Relaxed structures: PrSbTe

Films of PrSbTe with (100) faces were cut to different thicknesses. Each has the bulk's composition, and bare surfaces. Indices refer to the conventional cell of the ordered crystal (P4/nmm). The in-plane lattice was held at the bulk's, and all atoms relaxed.

PrSbTe (P4/nmm), spin-polarized, relaxed in PBEsol (VASP):
{"group": "P4/nmm", "origin": 2, "cell": {"a": 4.306, "c": 9.157}, "sites": [["Pr", "2c", 0.25, 0.25, 0.7236], ["Sb", "2a", 0.25, 0.75, 0], ["Te", "2c", 0.25, 0.25, 0.3676]]}

The (100) surface of PrSbTe (P4/nmm), 4.3 Å film, spin-polarized, relaxed in PBEsol (VASP):
6
Lattice="4.3059 0 0 0 9.1558 0 0 0 15.1535" pbc="T T F"
Te 0 4.361 5.715
Sb 2.153 8.723 6.695
Pr 2.153 2.766 7.149
Pr 0 6.39 8.004
Sb 0 0.433 8.459
Te 2.153 4.794 9.438
